Relaxed structures: Hf2Ta2C3N

In Hf2Ta2C3N, every Ta atom was replaced by V, Nb or Mo. Each began in the structure of Hf2Ta2C3N, and the atoms and the lattice relaxed within its symmetry.

Hf2Ta2C3N (Pmmm), relaxed in BEEF-vdW (VASP):
{"group": "Pmmm", "cell": {"a": 3.23, "b": 4.496, "c": 6.464}, "sites": [["C", "1g", 0, 0.5, 0.5], ["C", "2s", 0.5, 0, 0.2465], ["Hf", "1a", 0, 0, 0], ["Hf", "1c", 0, 0, 0.5], ["N", "1e", 0, 0.5, 0], ["Ta", "2t", 0.5, 0.5, 0.2676]]}

Hf2Ta2C3N (Pmmm), relaxed in HSE06 (our DFT code):
{"group": "Pmmm", "cell": {"a": 3.207, "b": 4.479, "c": 6.445}, "sites": [["C", "1g", 0, 0.5, 0.5], ["C", "2s", 0.5, 0, 0.2464], ["Hf", "1a", 0, 0, 0], ["Hf", "1c", 0, 0, 0.5], ["N", "1e", 0, 0.5, 0], ["Ta", "2t", 0.5, 0.5, 0.2693]]}

Hf2V2C3N (Pmmm), relaxed in BEEF-vdW (VASP):
{"group": "Pmmm", "cell": {"a": 3.168, "b": 4.345, "c": 6.344}, "sites": [["C", "1g", 0, 0.5, 0.5], ["C", "2s", 0.5, 0, 0.2499], ["Hf", "1a", 0, 0, 0], ["Hf", "1c", 0, 0, 0.5], ["N", "1e", 0, 0.5, 0], ["V", "2t", 0.5, 0.5, 0.2755]]}

Hf2V2C3N (Pmmm), relaxed in HSE06 (our DFT code):
{"group": "Pmmm", "cell": {"a": 3.155, "b": 4.299, "c": 6.295}, "sites": [["C", "1g", 0, 0.5, 0.5], ["C", "2s", 0.5, 0, 0.2506], ["Hf", "1a", 0, 0, 0], ["Hf", "1c", 0, 0, 0.5], ["N", "1e", 0, 0.5, 0], ["V", "2t", 0.5, 0.5, 0.2776]]}

Hf2Nb2C3N (Pmmm), relaxed in BEEF-vdW (VASP):
{"group": "Pmmm", "cell": {"a": 3.232, "b": 4.504, "c": 6.474}, "sites": [["C", "1g", 0, 0.5, 0.5], ["C", "2s", 0.5, 0, 0.2468], ["Hf", "1a", 0, 0, 0], ["Hf", "1c", 0, 0, 0.5], ["N", "1e", 0, 0.5, 0], ["Nb", "2t", 0.5, 0.5, 0.2669]]}

Hf2Nb2C3N (Pmmm), relaxed in HSE06 (our DFT code):
{"group": "Pmmm", "cell": {"a": 3.21, "b": 4.481, "c": 6.454}, "sites": [["C", "1g", 0, 0.5, 0.5], ["C", "2s", 0.5, 0, 0.2468], ["Hf", "1a", 0, 0, 0], ["Hf", "1c", 0, 0, 0.5], ["N", "1e", 0, 0.5, 0], ["Nb", "2t", 0.5, 0.5, 0.269]]}

Hf2Mo2C3N (Pmmm), relaxed in PBEsol (our DFT code):
{"group": "Pmmm", "cell": {"a": 3.185, "b": 4.393, "c": 6.338}, "sites": [["C", "1g", 0, 0.5, 0.5], ["C", "2s", 0.5, 0, 0.2503], ["Hf", "1a", 0, 0, 0], ["Hf", "1c", 0, 0, 0.5], ["Mo", "2t", 0.5, 0.5, 0.2745], ["N", "1e", 0, 0.5, 0]]}

Hf2Mo2C3N (Pmmm), relaxed in BEEF-vdW (VASP):
{"group": "Pmmm", "cell": {"a": 3.314, "b": 4.407, "c": 6.327}, "sites": [["C", "1g", 0, 0.5, 0.5], ["C", "2s", 0.5, 0, 0.248], ["Hf", "1a", 0, 0, 0], ["Hf", "1c", 0, 0, 0.5], ["Mo", "2t", 0.5, 0.5, 0.2879], ["N", "1e", 0, 0.5, 0]]}

Hf2Mo2C3N (Pmmm), relaxed in HSE06 (our DFT code):
{"group": "Pmmm", "cell": {"a": 3.3, "b": 4.377, "c": 6.259}, "sites": [["C", "1g", 0, 0.5, 0.5], ["C", "2s", 0.5, 0, 0.2486], ["Hf", "1a", 0, 0, 0], ["Hf", "1c", 0, 0, 0.5], ["Mo", "2t", 0.5, 0.5, 0.2894], ["N", "1e", 0, 0.5, 0]]}

Hf2V2C3N (Pmmm), held on the lattice of Hf2Ta2C3N, relaxed in r2SCAN (our DFT code):
{"group": "Pmmm", "cell": {"a": 3.221, "b": 4.481, "c": 6.44}, "sites": [["C", "1g", 0, 0.5, 0.5], ["C", "2s", 0.5, 0, 0.2506], ["Hf", "1a", 0, 0, 0], ["Hf", "1c", 0, 0, 0.5], ["N", "1e", 0, 0.5, 0], ["V", "2t", 0.5, 0.5, 0.2785]]}

Hf2V2C3N (Pmmm), held on the lattice of Hf2Ta2C3N, relaxed in BEEF-vdW (VASP):
{"group": "Pmmm", "cell": {"a": 3.23, "b": 4.496, "c": 6.464}, "sites": [["C", "1g", 0, 0.5, 0.5], ["C", "2s", 0.5, 0, 0.2505], ["Hf", "1a", 0, 0, 0], ["Hf", "1c", 0, 0, 0.5], ["N", "1e", 0, 0.5, 0], ["V", "2t", 0.5, 0.5, 0.2789]]}

Hf2V2C3N (Pmmm), held on the lattice of Hf2Ta2C3N, relaxed in HSE06 (our DFT code):
{"group": "Pmmm", "cell": {"a": 3.207, "b": 4.479, "c": 6.444}, "sites": [["C", "1g", 0, 0.5, 0.5], ["C", "2s", 0.5, 0, 0.2514], ["Hf", "1a", 0, 0, 0], ["Hf", "1c", 0, 0, 0.5], ["N", "1e", 0, 0.5, 0], ["V", "2t", 0.5, 0.5, 0.2829]]}
